Relaxed structures: Mo5Sb4

In Mo5Sb4, one Sb atom in 12 was replaced by Si, Sn or Pb. All runs used one cell of 27 atoms, in which the atoms and the lattice relaxed.

Mo5Sb4 (I4/m), relaxed in r2SCAN:
{"group": "I4/m", "cell": {"a": 10.154, "c": 3.454}, "sites": [["Mo", "2a", 0, 0, 0], ["Mo", "8h", 0.1151, 0.8087, 0.5], ["Sb", "8h", 0.0623, 0.2892, 0]]}

Mo5Sb4 (I4/m), relaxed in PBEsol:
{"group": "I4/m", "cell": {"a": 10.077, "c": 3.4}, "sites": [["Mo", "2a", 0, 0, 0], ["Mo", "8h", 0.1179, 0.8089, 0.5], ["Sb", "8h", 0.0602, 0.2919, 0]]}

Si substituting for Sb in Mo5Sb4 (I4/m), 1 in 12, relaxed in r2SCAN:
27
Lattice="5.0857 -5.0463 -5.1255 -5.0605 -5.0212 -5.1255 5.0605 5.0212 -5.1255" pbc="T T T"
Sb 2.169 -5.648 -11.959
Sb 4.449 -2.097 -11.959
Mo 6.272 -3.141 -10.278
Sb 0.618 -2.944 -10.267
Sb 7.232 -0.646 -10.255
Mo 3.15 -3.845 -10.236
Mo 0.013 -0.001 -10.244
Mo 8.211 1.176 -8.558
Mo 1.212 -8.162 -8.516
Sb 2.172 -5.667 -8.538
Sb 4.479 -2.074 -8.528
Mo -1.158 -1.923 -8.536
Mo 1.963 -1.149 -8.47
Mo -3.128 -6.2 -6.834
Mo 3.163 -3.855 -6.834
Mo 6.284 -3.127 -6.834
Sb 0.64 -2.958 -6.834
Mo 0.016 -0.002 -6.834
Si 2.721 0.649 -6.834
Mo 3.804 2.958 -6.834
Mo 1.963 -1.149 -5.198
Sb -2.114 -4.414 -5.09
Sb 4.479 -2.074 -5.14
Mo -1.158 -1.923 -5.132
Sb 2.946 0.607 -3.452
Sb 0.618 -2.944 -3.401
Mo 0.013 -0.001 -3.424

Si substituting for Sb in Mo5Sb4 (I4/m), 1 in 12, relaxed in PBEsol:
27
Lattice="5.0481 -5.0054 -5.0486 -5.0238 -4.9814 -5.0486 5.0238 4.9814 -5.0486" pbc="T T T"
Sb 2.129 -5.576 -11.78
Sb 4.437 -2.049 -11.78
Mo 3.131 -3.783 -10.077
Mo 6.248 -3.12 -10.12
Sb 0.594 -2.953 -10.111
Sb 7.154 -0.621 -10.104
Mo 0.013 -0.005 -10.095
Mo 1.225 -8.101 -8.392
Sb 2.13 -5.603 -8.408
Sb 4.468 -2.021 -8.398
Mo -1.178 -1.904 -8.409
Mo 8.155 1.198 -8.435
Mo 1.947 -1.173 -8.347
Mo -3.113 -6.175 -6.731
Mo 3.143 -3.794 -6.731
Mo 6.265 -3.101 -6.731
Sb 0.613 -2.964 -6.731
Mo 0.012 0 -6.731
Si 2.727 0.619 -6.731
Mo 3.756 2.933 -6.731
Sb 4.468 -2.021 -5.065
Mo -1.178 -1.904 -5.054
Mo 1.947 -1.173 -5.116
Sb -2.072 -4.4 -5.013
Sb 0.594 -2.953 -3.352
Mo 0.013 -0.005 -3.368
Sb 2.952 0.582 -3.401

Sn substituting for Sb in Mo5Sb4 (I4/m), 1 in 12, relaxed in r2SCAN:
27
Lattice="5.0737 -5.0769 -5.1587 -5.0802 -5.0834 -5.1587 5.0802 5.0834 -5.1587" pbc="T T T"
Sb 2.133 -5.713 -12.037
Sb 4.446 -2.137 -12.037
Mo 3.135 -3.907 -10.317
Mo 6.247 -3.131 -10.317
Sb 0.627 -2.943 -10.321
Sb 7.209 -0.626 -10.323
Mo 0.001 0.001 -10.31
Mo 1.167 -8.214 -8.598
Sb 2.128 -5.71 -8.593
Sb 4.443 -2.129 -8.594
Mo -1.187 -1.946 -8.601
Mo 1.927 -1.193 -8.593
Mo 8.215 1.177 -8.598
Mo -3.138 -6.257 -6.878
Mo 3.123 -3.891 -6.878
Mo 6.249 -3.14 -6.878
Sb 0.617 -2.944 -6.878
Mo 0.014 0.004 -6.878
Sn 3.01 0.633 -6.878
Mo 3.921 3.183 -6.878
Sb 4.443 -2.129 -5.163
Mo -1.187 -1.946 -5.155
Mo 1.927 -1.193 -5.163
Sb -2.146 -4.457 -5.141
Sb 2.934 0.627 -3.457
Sb 0.627 -2.943 -3.436
Mo 0.001 0.001 -3.446

Sn substituting for Sb in Mo5Sb4 (I4/m), 1 in 12, relaxed in PBEsol:
27
Lattice="5.0336 -5.037 -5.0839 -5.0393 -5.0427 -5.0839 5.0393 5.0427 -5.0839" pbc="T T T"
Sb 2.091 -5.646 -11.862
Sb 4.433 -2.093 -11.862
Mo 3.112 -3.847 -10.166
Mo 6.226 -3.11 -10.165
Sb 0.599 -2.951 -10.172
Sb 7.121 -0.6 -10.172
Mo 0.002 0.002 -10.161
Mo 1.186 -8.153 -8.475
Sb 2.082 -5.643 -8.469
Sb 4.429 -2.082 -8.468
Mo -1.204 -1.928 -8.478
Mo 1.908 -1.211 -8.47
Mo 8.152 1.196 -8.475
Mo -3.115 -6.237 -6.778
Mo 3.101 -3.833 -6.778
Mo 6.228 -3.116 -6.778
Sb 0.591 -2.949 -6.778
Mo 0.012 0.005 -6.778
Sn 3.011 0.605 -6.778
Mo 3.861 3.16 -6.778
Sb -2.1 -4.443 -5.068
Sb 4.429 -2.082 -5.089
Mo -1.204 -1.928 -5.079
Mo 1.908 -1.211 -5.087
Sb 0.599 -2.951 -3.385
Mo 0.002 0.002 -3.396
Sb 2.94 0.6 -3.405

Pb substituting for Sb in Mo5Sb4 (I4/m), 1 in 12, relaxed in r2SCAN:
27
Lattice="5.0719 -5.0827 -5.1703 -5.0922 -5.103 -5.1703 5.0922 5.103 -5.1703" pbc="T T T"
Mo 5.068 -5.081 -15.501
Sb 2.127 -5.735 -12.064
Sb 4.447 -2.148 -12.064
Mo 3.134 -3.926 -10.344
Mo 6.241 -3.127 -10.334
Sb 0.637 -2.938 -10.337
Sb 7.206 -0.619 -10.347
Mo 1.149 -8.23 -8.623
Sb 2.114 -5.722 -8.611
Mo 5.068 -5.081 -8.627
Sb 4.431 -2.145 -8.619
Mo -1.198 -1.957 -8.63
Mo 1.91 -1.195 -8.626
Mo 8.226 1.177 -8.613
Mo -3.143 -6.274 -6.894
Mo 3.108 -3.897 -6.894
Mo 6.239 -3.141 -6.894
Sb 0.607 -2.935 -6.894
Mo 0.016 0.009 -6.894
Pb 3.113 0.629 -6.894
Mo 3.958 3.249 -6.894
Sb -2.162 -4.469 -5.158
Sb 4.431 -2.145 -5.168
Mo -1.198 -1.957 -5.157
Mo 1.91 -1.195 -5.161
Sb 0.637 -2.938 -3.45
Sb 2.93 0.634 -3.459

Pb substituting for Sb in Mo5Sb4 (I4/m), 1 in 12, relaxed in PBEsol:
27
Lattice="5.0265 -5.0469 -5.0937 -5.0445 -5.0651 -5.0937 5.0445 5.0651 -5.0937" pbc="T T T"
Mo 5.026 -5.044 -15.269
Sb 2.068 -5.67 -11.885
Sb 4.43 -2.106 -11.885
Mo 3.106 -3.871 -10.194
Mo 6.218 -3.109 -10.182
Sb 0.606 -2.941 -10.183
Sb 7.107 -0.592 -10.191
Mo 1.173 -8.174 -8.494
Sb 2.063 -5.657 -8.486
Mo 5.026 -5.044 -8.502
Sb 4.414 -2.107 -8.493
Mo -1.216 -1.938 -8.497
Mo 1.892 -1.211 -8.496
Mo 8.151 1.194 -8.483
Mo -3.116 -6.258 -6.792
Mo 3.084 -3.844 -6.792
Mo 6.215 -3.123 -6.792
Sb 0.581 -2.944 -6.792
Mo 0.013 0.009 -6.792
Pb 3.118 0.599 -6.792
Mo 3.887 3.227 -6.792
Sb -2.108 -4.46 -5.084
Sb 4.414 -2.107 -5.09
Mo -1.216 -1.938 -5.087
Mo 1.892 -1.211 -5.087
Sb 0.606 -2.941 -3.4
Sb 2.936 0.605 -3.406
